Relaxed structures: GaSb

Biaxial strain was applied to GaSb in the (001) plane. Positive strain is tensile. The atoms and the rest of the lattice relaxed, so that the only stress is the imposed one.

GaSb (F-43m), relaxed in PW91 (GPAW):
{"group": "F-43m", "cell": {"a": 6.202}, "sites": [["Ga", "4a", 0, 0, 0], ["Sb", "4c", 0.25, 0.25, 0.25]]}

GaSb (F-43m), relaxed in vdW-DF2 (SIESTA):
{"group": "F-43m", "cell": {"a": 6.465}, "sites": [["Ga", "4a", 0, 0, 0], ["Sb", "4c", 0.25, 0.25, 0.25]]}

GaSb (F-43m), +1.5% biaxial strain in the (001) plane, relaxed in PBEsol (Quantum ESPRESSO):
{"group": "I-4m2", "cell": {"a": 4.385, "c": 6.023}, "sites": [["Ga", "2a", 0, 0, 0], ["Sb", "2c", 0, 0.5, 0.25]]}

GaSb (F-43m), +1.5% biaxial strain in the (001) plane, relaxed in PW91 (GPAW):
{"group": "I-4m2", "cell": {"a": 4.451, "c": 6.118}, "sites": [["Ga", "2a", 0, 0, 0], ["Sb", "2c", 0, 0.5, 0.25]]}

GaSb (F-43m), +1.5% biaxial strain in the (001) plane, relaxed in vdW-DF2 (SIESTA):
{"group": "I-4m2", "cell": {"a": 4.64, "c": 6.388}, "sites": [["Ga", "2a", 0, 0, 0], ["Sb", "2c", 0, 0.5, 0.25]]}

GaSb (F-43m), +3% biaxial strain in the (001) plane, relaxed in PBEsol (Quantum ESPRESSO):
{"group": "I-4m2", "cell": {"a": 4.45, "c": 5.93}, "sites": [["Ga", "2a", 0, 0, 0], ["Sb", "2c", 0, 0.5, 0.25]]}

GaSb (F-43m), +3% biaxial strain in the (001) plane, relaxed in PW91 (GPAW):
{"group": "I-4m2", "cell": {"a": 4.517, "c": 6.035}, "sites": [["Ga", "2a", 0, 0, 0], ["Sb", "2c", 0, 0.5, 0.25]]}

GaSb (F-43m), +3% biaxial strain in the (001) plane, relaxed in vdW-DF2 (SIESTA):
{"group": "I-4m2", "cell": {"a": 4.709, "c": 6.309}, "sites": [["Ga", "2a", 0, 0, 0], ["Sb", "2c", 0, 0.5, 0.25]]}

GaSb (F-43m), +4.5% biaxial strain in the (001) plane, relaxed in PBEsol (Quantum ESPRESSO):
{"group": "I-4m2", "cell": {"a": 4.515, "c": 5.829}, "sites": [["Ga", "2a", 0, 0, 0], ["Sb", "2c", 0, 0.5, 0.25]]}

GaSb (F-43m), +4.5% biaxial strain in the (001) plane, relaxed in PW91 (GPAW):
{"group": "I-4m2", "cell": {"a": 4.583, "c": 5.95}, "sites": [["Ga", "2a", 0, 0, 0], ["Sb", "2d", 0, 0.5, 0.75]]}

GaSb (F-43m), +4.5% biaxial strain in the (001) plane, relaxed in r2SCAN (VASP):
{"group": "I-4m2", "cell": {"a": 4.532, "c": 5.894}, "sites": [["Ga", "2a", 0, 0, 0], ["Sb", "2d", 0, 0.5, 0.75]]}

GaSb (F-43m), +4.5% biaxial strain in the (001) plane, relaxed in vdW-DF2 (SIESTA):
{"group": "I-4m2", "cell": {"a": 4.777, "c": 6.228}, "sites": [["Ga", "2a", 0, 0, 0], ["Sb", "2d", 0, 0.5, 0.75]]}

GaSb (F-43m), +4.5% biaxial strain in the (001) plane, other dimensions held, relaxed in PBEsol (Quantum ESPRESSO):
{"group": "I-4m2", "cell": {"a": 4.515, "c": 6.11}, "sites": [["Ga", "2a", 0, 0, 0], ["Sb", "2c", 0, 0.5, 0.25]]}

GaSb (F-43m), +4.5% biaxial strain in the (001) plane, other dimensions held, relaxed in PW91 (GPAW):
{"group": "I-4m2", "cell": {"a": 4.583, "c": 6.202}, "sites": [["Ga", "2a", 0, 0, 0], ["Sb", "2d", 0, 0.5, 0.75]]}

GaSb (F-43m), +4.5% biaxial strain in the (001) plane, other dimensions held, relaxed in vdW-DF2 (SIESTA):
{"group": "I-4m2", "cell": {"a": 4.777, "c": 6.465}, "sites": [["Ga", "2a", 0, 0, 0], ["Sb", "2d", 0, 0.5, 0.75]]}
